Crystal record: Li2TaPO6 (P4/m)

Li2TaPO6 was built from Li2TaNbO6 (P4/m; itself made from LiTaO3 by substitution) by replacing Nb by P.

The geometry is from PBE (VASP, 520 eV cutoff) under symmetry constraints. Values from the machine-learned potential PET-OMat-S follow a separate relaxation.

Computing times, on virtual CPUs of a shared server
Method | k-points | One run
PBE (VASP) | 5×5×7 | 1.8 min on 1 CPU
PET-OMat-S | n/a | under 1 s on 1 CPU
One run is the wall time to compute the 10-atom cell from scratch, at fixed geometry with those k-points, plus any analysis of its bands, orbitals and charges, which differs between methods.

A machine-learned potential finds that this structure, once disturbed, distorts and gains at least 145 meV per atom. The formation energy's elemental references include orthorhombic P.

Property | Method and value
Band gap (eV) | PBE gives 1.84
Formation energy (eV/atom) | PBE gives −2.165
Volume per atom (Å³) | PBE gives 9.71, PET-OMat-S gives 9.69
Bulk modulus (GPa) | PET-OMat-S gives 181
Harmonic-mean electron mass (m_e) | PBE gives 0.506

In PBE the gap is indirect; the valence edge is mainly O p; the conduction edge is mainly Ta d and P s.

At 0 K, PET-OMat-S finds it unstable, with imaginary vibration at the zone centre (down to 532i cm⁻¹).

Tetragonal, P4/m (No. 83), with a = 5.023 Å, c = 3.848 Å
Li 2f (0, 1/2, 1/2)
O 1b (0, 0, 1/2), 4j (0.213, 0.330, 0), 1d (1/2, 1/2, 1/2)
P 1c (1/2, 1/2, 0)
Ta 1a (0, 0, 0)

Li has 8 O at 2.36 to 2.51 Å; Ta has 6 O at 1.92 to 1.97 Å; P has 6 O at 1.67 to 1.92 Å.